Relaxed structures: PbSi2

Biaxial strain was applied to PbSi2 in the (001) plane. Positive strain is tensile. The atoms and the rest of the lattice relaxed, so that the only stress is the imposed one.

PbSi2 (C2/m), -1.6% biaxial strain in the (001) plane, relaxed in PBE (Quantum ESPRESSO):
{"group": "C2/m", "cell": {"a": 13.649, "b": 4.125, "c": 6.105, "beta": 114.81}, "sites": [["Pb", "4i", 0.0987, 0.5, 0.9567], ["Si", "4i", 0.0842, 0, 0.6668], ["Si", "4i", 0.2393, 0, 0.5925]]}

PbSi2 (C2/m), -0.8% biaxial strain in the (001) plane, relaxed in PBE (Quantum ESPRESSO):
{"group": "C2/m", "cell": {"a": 13.76, "b": 4.158, "c": 6.073, "beta": 114.96}, "sites": [["Pb", "4i", 0.0982, 0.5, 0.9557], ["Si", "4i", 0.0845, 0, 0.6669], ["Si", "4i", 0.2389, 0, 0.5922]]}

PbSi2 (C2/m), +0.8% biaxial strain in the (001) plane, relaxed in PBE (Quantum ESPRESSO):
{"group": "C2/m", "cell": {"a": 13.982, "b": 4.225, "c": 6.016, "beta": 115.24}, "sites": [["Pb", "4i", 0.0973, 0.5, 0.9539], ["Si", "4i", 0.0849, 0, 0.6666], ["Si", "4i", 0.2383, 0, 0.5913]]}

PbSi2 (C2/m), +1.6% biaxial strain in the (001) plane, relaxed in PBE (Quantum ESPRESSO):
{"group": "C2/m", "cell": {"a": 14.049, "b": 4.259, "c": 5.988, "beta": 115.0}, "sites": [["Pb", "4i", 0.097, 0.5, 0.2409], ["Si", "4i", 0.0851, 0, 0.5038], ["Si", "4i", 0.2379, 0, 0.8851]]}

PbSi2 (C2/m), +1.6% biaxial strain in the (001) plane, other dimensions held, relaxed in PBE (Quantum ESPRESSO):
{"group": "C2/m", "cell": {"a": 14.093, "b": 4.259, "c": 6.061, "beta": 115.46}, "sites": [["Pb", "4i", 0.0971, 0.5, 0.953], ["Si", "4i", 0.0851, 0, 0.6663], ["Si", "4i", 0.2382, 0, 0.5913]]}
